Relaxed structures: Al4C3

Biaxial strain was applied to Al4C3 in the (11-20) plane. Positive strain is tensile. The atoms and the rest of the lattice relaxed, so that the only stress is the imposed one.

Al4C3 (R-3m), relaxed in SCAN+rVV10 (VASP):
{"group": "R-3m", "cell": {"a": 3.328, "c": 24.867}, "sites": [["Al", "6c", 0, 0, 0.1301], ["Al", "6c", 0, 0, 0.2936], ["C", "3a", 0, 0, 0], ["C", "6c", 0, 0, 0.2168]]}

Al4C3 (R-3m), -1.5% biaxial strain in the (11-20) plane, relaxed in r2SCAN (VASP):
{"group": "C2/m", "cell": {"a": 5.689, "b": 3.361, "c": 8.4, "beta": 103.05}, "sites": [["Al", "4i", 0.1321, 0, 0.3903], ["Al", "4i", 0.208, 0.5, 0.1192], ["C", "2a", 0, 0, 0], ["C", "4i", 0.2179, 0, 0.6496]]}

Al4C3 (R-3m), -1.5% biaxial strain in the (11-20) plane, relaxed in PBEsol (Quantum ESPRESSO):
{"group": "C2/m", "cell": {"a": 5.694, "b": 3.366, "c": 8.419, "beta": 103.03}, "sites": [["Al", "4i", 0.1319, 0, 0.3895], ["Al", "4i", 0.2079, 0.5, 0.1192], ["C", "2a", 0, 0, 0], ["C", "4i", 0.218, 0, 0.6495]]}

Al4C3 (R-3m), -1.5% biaxial strain in the (11-20) plane, relaxed in SCAN+rVV10 (VASP):
{"group": "C2/m", "cell": {"a": 5.678, "b": 3.354, "c": 8.381, "beta": 103.05}, "sites": [["Al", "4i", 0.1321, 0, 0.3901], ["Al", "4i", 0.2079, 0.5, 0.119], ["C", "2a", 0, 0, 0], ["C", "4i", 0.2179, 0, 0.6498]]}

Al4C3 (R-3m), -0.75% biaxial strain in the (11-20) plane, relaxed in r2SCAN (VASP):
{"group": "C2/m", "cell": {"a": 5.732, "b": 3.347, "c": 8.464, "beta": 103.05}, "sites": [["Al", "4i", 0.1311, 0, 0.3904], ["Al", "4i", 0.2073, 0.5, 0.1193], ["C", "2a", 0, 0, 0], ["C", "4i", 0.2172, 0, 0.6499]]}

Al4C3 (R-3m), -0.75% biaxial strain in the (11-20) plane, relaxed in PBEsol (Quantum ESPRESSO):
{"group": "C2/m", "cell": {"a": 5.737, "b": 3.351, "c": 8.483, "beta": 103.03}, "sites": [["Al", "4i", 0.1309, 0, 0.3897], ["Al", "4i", 0.2073, 0.5, 0.1194], ["C", "2a", 0, 0, 0], ["C", "4i", 0.2173, 0, 0.6497]]}

Al4C3 (R-3m), -0.75% biaxial strain in the (11-20) plane, relaxed in SCAN+rVV10 (VASP):
{"group": "C2/m", "cell": {"a": 5.721, "b": 3.341, "c": 8.445, "beta": 103.05}, "sites": [["Al", "4i", 0.1311, 0, 0.3903], ["Al", "4i", 0.2072, 0.5, 0.1191], ["C", "2a", 0, 0, 0], ["C", "4i", 0.2173, 0, 0.65]]}

Al4C3 (R-3m), +0.75% biaxial strain in the (11-20) plane, relaxed in r2SCAN (VASP):
{"group": "C2/m", "cell": {"a": 5.819, "b": 3.322, "c": 8.592, "beta": 103.05}, "sites": [["Al", "4i", 0.1293, 0, 0.3906], ["Al", "4i", 0.2055, 0.5, 0.1196], ["C", "2a", 0, 0, 0], ["C", "4i", 0.2163, 0, 0.6504]]}

Al4C3 (R-3m), +0.75% biaxial strain in the (11-20) plane, relaxed in PBEsol (Quantum ESPRESSO):
{"group": "C2/m", "cell": {"a": 5.824, "b": 3.324, "c": 8.612, "beta": 103.03}, "sites": [["Al", "4i", 0.129, 0, 0.3899], ["Al", "4i", 0.2056, 0.5, 0.1196], ["C", "2a", 0, 0, 0], ["C", "4i", 0.2162, 0, 0.6503]]}

Al4C3 (R-3m), +0.75% biaxial strain in the (11-20) plane, relaxed in SCAN+rVV10 (VASP):
{"group": "C2/m", "cell": {"a": 5.807, "b": 3.316, "c": 8.572, "beta": 103.05}, "sites": [["Al", "4i", 0.1295, 0, 0.3904], ["Al", "4i", 0.2056, 0.5, 0.1195], ["C", "2a", 0, 0, 0], ["C", "4i", 0.2159, 0, 0.6506]]}

Al4C3 (R-3m), +1.5% biaxial strain in the (11-20) plane, relaxed in r2SCAN (VASP):
{"group": "C2/m", "cell": {"a": 5.862, "b": 3.311, "c": 8.656, "beta": 103.05}, "sites": [["Al", "4i", 0.1284, 0, 0.3906], ["Al", "4i", 0.2043, 0.5, 0.1197], ["C", "2a", 0, 0, 0], ["C", "4i", 0.2159, 0, 0.6507]]}

Al4C3 (R-3m), +1.5% biaxial strain in the (11-20) plane, relaxed in SCAN+rVV10 (VASP):
{"group": "C2/m", "cell": {"a": 5.851, "b": 3.304, "c": 8.636, "beta": 103.05}, "sites": [["Al", "4i", 0.1286, 0, 0.3905], ["Al", "4i", 0.2045, 0.5, 0.1196], ["C", "2a", 0, 0, 0], ["C", "4i", 0.2156, 0, 0.6508]]}

Al4C3 (R-3m), +1.5% biaxial strain in the (11-20) plane, other dimensions held, relaxed in r2SCAN (VASP):
{"group": "C2/m", "cell": {"a": 5.862, "b": 3.334, "c": 8.656, "beta": 103.05}, "sites": [["Al", "4i", 0.129, 0, 0.3906], ["Al", "4i", 0.205, 0.5, 0.1197], ["C", "2a", 0, 0, 0], ["C", "4i", 0.2162, 0, 0.6505]]}

Al4C3 (R-3m), +1.5% biaxial strain in the (11-20) plane, other dimensions held, relaxed in PBEsol (Quantum ESPRESSO):
{"group": "C2/m", "cell": {"a": 5.867, "b": 3.337, "c": 8.676, "beta": 103.03}, "sites": [["Al", "4i", 0.1287, 0, 0.3899], ["Al", "4i", 0.2052, 0.5, 0.1198], ["C", "2a", 0, 0, 0], ["C", "4i", 0.2161, 0, 0.6504]]}

Al4C3 (R-3m), +1.5% biaxial strain in the (11-20) plane, other dimensions held, relaxed in SCAN+rVV10 (VASP):
{"group": "C2/m", "cell": {"a": 5.851, "b": 3.328, "c": 8.636, "beta": 103.05}, "sites": [["Al", "4i", 0.1292, 0, 0.3905], ["Al", "4i", 0.2051, 0.5, 0.1196], ["C", "2a", 0, 0, 0], ["C", "4i", 0.2159, 0, 0.6506]]}
